Trigonal InFeNiO4 from first principles

InFeNiO4 was modelled from LuFeCrO4 (R3m; itself made from LuFe2O4 by substitution) by replacing Lu by In, then replacing Cr by Ni.

Method
The geometry is from PBE (VASP, 520 eV cutoff) under symmetry constraints. Values from the machine-learned potential MACE-MPA-0 follow a separate relaxation.

Computing times, on virtual CPUs of a shared server
Method | k-points | One run
PBE (VASP) | 12×12×12 | 5.1 min on 16 CPUs
MACE-MPA-0 | n/a | under 1 s on 1 CPU
One run is the wall time to compute the 7-atom cell from scratch, at fixed geometry with those k-points, plus any analysis of its bands, orbitals and charges, which differs between methods.

PBE often misses the gap of magnetic compounds like this one. The density of states is a broadened average over interpolated bands, and can be 20% or more from the value at the Fermi level itself. The spins were started parallel, and another order may lie lower.

Structure
The crystal is trigonal, R3m (No. 160, hexagonal axes), with a = 3.393 Å, c = 25.128 Å. Its sites are O 3a (0, 0, 0.7104), 3a (0, 0, 0.2925), 3a (0, 0, 0.8682), 3a (0, 0, 0.1268); Ni 3a (0, 0, 0.2141); Fe 3a (0, 0, 0.7883); In 3a (0, 0, 0.9997).

Properties
Formation energy (eV/atom): PBE gives −1.124
Spin moment per atom (μB): PBE gives 0.88
Volume per atom (Å³): PBE gives 11.93, MACE-MPA-0 gives 12.32
Bulk modulus (GPa): MACE-MPA-0 gives 139
Density of states at E_F (states/eV per atom): PBE gives 0.84

It has no band gap in PBE, and the states at the Fermi level are mainly Fe d, Ni d and O p. In Quantum ESPRESSO, PBE gives a density of states at E_F of 0.67 states/eV per atom.

Stability
At 0 K, MACE-MPA-0 finds no imaginary vibration in a supercell of 28 atoms.